Relaxed structures: Hf3TiP4

Hydrostatic pressure was applied to Hf3TiP4. The atoms and the lattice relaxed at each pressure.

Hf3TiP4 (P3m1), relaxed in BLYP (VASP):
{"group": "P3m1", "cell": {"a": 3.699, "c": 12.356}, "sites": [["Hf", "1a", 0, 0, 0.0003], ["Hf", "1a", 0, 0, 0.2726], ["Hf", "1b", "1/3", "2/3", 0.5133], ["P", "1a", 0, 0, 0.6473], ["P", "1b", "1/3", "2/3", 0.1368], ["P", "1c", "2/3", "1/3", 0.3926], ["P", "1c", "2/3", "1/3", 0.8805], ["Ti", "1b", "1/3", "2/3", 0.7753]]}

Hf3TiP4 (P3m1), relaxed in r2SCAN-L (VASP):
{"group": "P3m1", "cell": {"a": 3.63, "c": 12.175}, "sites": [["Hf", "1a", 0, 0, 0.0003], ["Hf", "1a", 0, 0, 0.2726], ["Hf", "1b", "1/3", "2/3", 0.5134], ["P", "1a", 0, 0, 0.6478], ["P", "1b", "1/3", "2/3", 0.1367], ["P", "1c", "2/3", "1/3", 0.3927], ["P", "1c", "2/3", "1/3", 0.8802], ["Ti", "1b", "1/3", "2/3", 0.7749]]}

Hf3TiP4 (P3m1), relaxed in r2SCAN+SOC (our DFT code):
{"group": "P3m1", "cell": {"a": 3.627, "c": 12.179}, "sites": [["Hf", "1a", 0, 0, 0.0002], ["Hf", "1a", 0, 0, 0.2729], ["Hf", "1b", "1/3", "2/3", 0.5128], ["P", "1a", 0, 0, 0.6479], ["P", "1b", "1/3", "2/3", 0.1368], ["P", "1c", "2/3", "1/3", 0.3927], ["P", "1c", "2/3", "1/3", 0.8801], ["Ti", "1b", "1/3", "2/3", 0.7751]]}

Hf3TiP4 (P3m1), relaxed in HSE06 (our DFT code):
{"group": "P3m1", "cell": {"a": 3.615, "c": 12.177}, "sites": [["Hf", "1a", 0, 0, 0.273], ["Hf", "1a", 0, 0, 0.9993], ["Hf", "1b", "1/3", "2/3", 0.5133], ["P", "1a", 0, 0, 0.6498], ["P", "1b", "1/3", "2/3", 0.1363], ["P", "1c", "2/3", "1/3", 0.393], ["P", "1c", "2/3", "1/3", 0.8786], ["Ti", "1b", "1/3", "2/3", 0.7753]]}

Hf3TiP4 (P3m1), at 2.5 GPa, relaxed in r2SCAN (our DFT code):
{"group": "P3m1", "cell": {"a": 3.607, "c": 12.13}, "sites": [["Hf", "1a", 0, 0, 0.0001], ["Hf", "1a", 0, 0, 0.2729], ["Hf", "1b", "1/3", "2/3", 0.513], ["P", "1a", 0, 0, 0.6483], ["P", "1b", "1/3", "2/3", 0.1367], ["P", "1c", "2/3", "1/3", 0.3928], ["P", "1c", "2/3", "1/3", 0.8798], ["Ti", "1b", "1/3", "2/3", 0.775]]}

Hf3TiP4 (P3m1), at 2.5 GPa, relaxed in PBEsol (our DFT code):
{"group": "P3m1", "cell": {"a": 3.567, "c": 12.073}, "sites": [["Hf", "1a", 0, 0, 0.2731], ["Hf", "1a", 0, 0, 0.9998], ["Hf", "1b", "1/3", "2/3", 0.513], ["P", "1a", 0, 0, 0.6494], ["P", "1b", "1/3", "2/3", 0.1364], ["P", "1c", "2/3", "1/3", 0.393], ["P", "1c", "2/3", "1/3", 0.8789], ["Ti", "1b", "1/3", "2/3", 0.775]]}

Hf3TiP4 (P3m1), at 2.5 GPa, relaxed in BLYP (VASP):
{"group": "P3m1", "cell": {"a": 3.673, "c": 12.295}, "sites": [["Hf", "1a", 0, 0, 0.0002], ["Hf", "1a", 0, 0, 0.2726], ["Hf", "1b", "1/3", "2/3", 0.5134], ["P", "1a", 0, 0, 0.6477], ["P", "1b", "1/3", "2/3", 0.1367], ["P", "1c", "2/3", "1/3", 0.3927], ["P", "1c", "2/3", "1/3", 0.8802], ["Ti", "1b", "1/3", "2/3", 0.7751]]}

Hf3TiP4 (P3m1), at 2.5 GPa, relaxed in r2SCAN-L (VASP):
{"group": "P3m1", "cell": {"a": 3.608, "c": 12.124}, "sites": [["Hf", "1a", 0, 0, 0.0003], ["Hf", "1a", 0, 0, 0.2726], ["Hf", "1b", "1/3", "2/3", 0.5135], ["P", "1a", 0, 0, 0.6482], ["P", "1b", "1/3", "2/3", 0.1367], ["P", "1c", "2/3", "1/3", 0.3928], ["P", "1c", "2/3", "1/3", 0.8799], ["Ti", "1b", "1/3", "2/3", 0.7748]]}

Hf3TiP4 (P3m1), at 2.5 GPa, relaxed in r2SCAN+SOC (our DFT code):
{"group": "P3m1", "cell": {"a": 3.605, "c": 12.126}, "sites": [["Hf", "1a", 0, 0, 0.0002], ["Hf", "1a", 0, 0, 0.2729], ["Hf", "1b", "1/3", "2/3", 0.5129], ["P", "1a", 0, 0, 0.6482], ["P", "1b", "1/3", "2/3", 0.1367], ["P", "1c", "2/3", "1/3", 0.3927], ["P", "1c", "2/3", "1/3", 0.8799], ["Ti", "1b", "1/3", "2/3", 0.775]]}

Hf3TiP4 (P3m1), at 2.5 GPa, relaxed in HSE06 (our DFT code):
{"group": "P3m1", "cell": {"a": 3.594, "c": 12.126}, "sites": [["Hf", "1a", 0, 0, 0.273], ["Hf", "1a", 0, 0, 0.9993], ["Hf", "1b", "1/3", "2/3", 0.5134], ["P", "1a", 0, 0, 0.6501], ["P", "1b", "1/3", "2/3", 0.1362], ["P", "1c", "2/3", "1/3", 0.3931], ["P", "1c", "2/3", "1/3", 0.8784], ["Ti", "1b", "1/3", "2/3", 0.7752]]}

Hf3TiP4 (P3m1), at 5 GPa, relaxed in r2SCAN (our DFT code):
{"group": "P3m1", "cell": {"a": 3.586, "c": 12.082}, "sites": [["Hf", "1a", 0, 0, 0.0001], ["Hf", "1a", 0, 0, 0.2729], ["Hf", "1b", "1/3", "2/3", 0.5131], ["P", "1a", 0, 0, 0.6486], ["P", "1b", "1/3", "2/3", 0.1366], ["P", "1c", "2/3", "1/3", 0.3928], ["P", "1c", "2/3", "1/3", 0.8796], ["Ti", "1b", "1/3", "2/3", 0.7749]]}

Hf3TiP4 (P3m1), at 5 GPa, relaxed in PBEsol (our DFT code):
{"group": "P3m1", "cell": {"a": 3.547, "c": 12.027}, "sites": [["Hf", "1a", 0, 0, 0.2731], ["Hf", "1a", 0, 0, 0.9998], ["Hf", "1b", "1/3", "2/3", 0.5131], ["P", "1a", 0, 0, 0.6496], ["P", "1b", "1/3", "2/3", 0.1364], ["P", "1c", "2/3", "1/3", 0.3931], ["P", "1c", "2/3", "1/3", 0.8787], ["Ti", "1b", "1/3", "2/3", 0.7749]]}

Hf3TiP4 (P3m1), at 5 GPa, relaxed in BLYP (VASP):
{"group": "P3m1", "cell": {"a": 3.649, "c": 12.239}, "sites": [["Hf", "1a", 0, 0, 0.0002], ["Hf", "1a", 0, 0, 0.2726], ["Hf", "1b", "1/3", "2/3", 0.5135], ["P", "1a", 0, 0, 0.6481], ["P", "1b", "1/3", "2/3", 0.1366], ["P", "1c", "2/3", "1/3", 0.3928], ["P", "1c", "2/3", "1/3", 0.8799], ["Ti", "1b", "1/3", "2/3", 0.775]]}

Hf3TiP4 (P3m1), at 5 GPa, relaxed in r2SCAN-L (VASP):
{"group": "P3m1", "cell": {"a": 3.587, "c": 12.076}, "sites": [["Hf", "1a", 0, 0, 0.0003], ["Hf", "1a", 0, 0, 0.2725], ["Hf", "1b", "1/3", "2/3", 0.5135], ["P", "1a", 0, 0, 0.6485], ["P", "1b", "1/3", "2/3", 0.1366], ["P", "1c", "2/3", "1/3", 0.3928], ["P", "1c", "2/3", "1/3", 0.8796], ["Ti", "1b", "1/3", "2/3", 0.7747]]}

Hf3TiP4 (P3m1), at 5 GPa, relaxed in r2SCAN+SOC (our DFT code):
{"group": "P3m1", "cell": {"a": 3.584, "c": 12.077}, "sites": [["Hf", "1a", 0, 0, 0.0002], ["Hf", "1a", 0, 0, 0.2729], ["Hf", "1b", "1/3", "2/3", 0.5129], ["P", "1a", 0, 0, 0.6485], ["P", "1b", "1/3", "2/3", 0.1366], ["P", "1c", "2/3", "1/3", 0.3928], ["P", "1c", "2/3", "1/3", 0.8797], ["Ti", "1b", "1/3", "2/3", 0.7749]]}

Hf3TiP4 (P3m1), at 5 GPa, relaxed in HSE06 (our DFT code):
{"group": "P3m1", "cell": {"a": 3.574, "c": 12.079}, "sites": [["Hf", "1a", 0, 0, 0.2729], ["Hf", "1a", 0, 0, 0.9993], ["Hf", "1b", "1/3", "2/3", 0.5134], ["P", "1a", 0, 0, 0.6503], ["P", "1b", "1/3", "2/3", 0.1362], ["P", "1c", "2/3", "1/3", 0.3931], ["P", "1c", "2/3", "1/3", 0.8782], ["Ti", "1b", "1/3", "2/3", 0.7751]]}

Hf3TiP4 (P3m1), at 7.5 GPa, relaxed in r2SCAN (our DFT code):
{"group": "P3m1", "cell": {"a": 3.567, "c": 12.037}, "sites": [["Hf", "1a", 0, 0, 0.0001], ["Hf", "1a", 0, 0, 0.2729], ["Hf", "1b", "1/3", "2/3", 0.5131], ["P", "1a", 0, 0, 0.6488], ["P", "1b", "1/3", "2/3", 0.1366], ["P", "1c", "2/3", "1/3", 0.3929], ["P", "1c", "2/3", "1/3", 0.8794], ["Ti", "1b", "1/3", "2/3", 0.7748]]}

Hf3TiP4 (P3m1), at 7.5 GPa, relaxed in PBEsol (our DFT code):
{"group": "P3m1", "cell": {"a": 3.529, "c": 11.983}, "sites": [["Hf", "1a", 0, 0, 0.273], ["Hf", "1a", 0, 0, 0.9998], ["Hf", "1b", "1/3", "2/3", 0.5132], ["P", "1a", 0, 0, 0.6498], ["P", "1b", "1/3", "2/3", 0.1363], ["P", "1c", "2/3", "1/3", 0.3931], ["P", "1c", "2/3", "1/3", 0.8785], ["Ti", "1b", "1/3", "2/3", 0.7748]]}

Hf3TiP4 (P3m1), at 7.5 GPa, relaxed in BLYP (VASP):
{"group": "P3m1", "cell": {"a": 3.627, "c": 12.188}, "sites": [["Hf", "1a", 0, 0, 0.0002], ["Hf", "1a", 0, 0, 0.2726], ["Hf", "1b", "1/3", "2/3", 0.5135], ["P", "1a", 0, 0, 0.6484], ["P", "1b", "1/3", "2/3", 0.1366], ["P", "1c", "2/3", "1/3", 0.3928], ["P", "1c", "2/3", "1/3", 0.8796], ["Ti", "1b", "1/3", "2/3", 0.7749]]}

Hf3TiP4 (P3m1), at 7.5 GPa, relaxed in r2SCAN-L (VASP):
{"group": "P3m1", "cell": {"a": 3.568, "c": 12.032}, "sites": [["Hf", "1a", 0, 0, 0.0002], ["Hf", "1a", 0, 0, 0.2725], ["Hf", "1b", "1/3", "2/3", 0.5136], ["P", "1a", 0, 0, 0.6488], ["P", "1b", "1/3", "2/3", 0.1365], ["P", "1c", "2/3", "1/3", 0.3929], ["P", "1c", "2/3", "1/3", 0.8794], ["Ti", "1b", "1/3", "2/3", 0.7746]]}

Hf3TiP4 (P3m1), at 7.5 GPa, relaxed in r2SCAN+SOC (our DFT code):
{"group": "P3m1", "cell": {"a": 3.565, "c": 12.032}, "sites": [["Hf", "1a", 0, 0, 0.0002], ["Hf", "1a", 0, 0, 0.2729], ["Hf", "1b", "1/3", "2/3", 0.513], ["P", "1a", 0, 0, 0.6488], ["P", "1b", "1/3", "2/3", 0.1366], ["P", "1c", "2/3", "1/3", 0.3928], ["P", "1c", "2/3", "1/3", 0.8795], ["Ti", "1b", "1/3", "2/3", 0.7748]]}

Hf3TiP4 (P3m1), at 7.5 GPa, relaxed in HSE06 (our DFT code):
{"group": "P3m1", "cell": {"a": 3.555, "c": 12.035}, "sites": [["Hf", "1a", 0, 0, 0.2729], ["Hf", "1a", 0, 0, 0.9993], ["Hf", "1b", "1/3", "2/3", 0.5135], ["P", "1a", 0, 0, 0.6505], ["P", "1b", "1/3", "2/3", 0.1361], ["P", "1c", "2/3", "1/3", 0.3932], ["P", "1c", "2/3", "1/3", 0.8781], ["Ti", "1b", "1/3", "2/3", 0.7751]]}
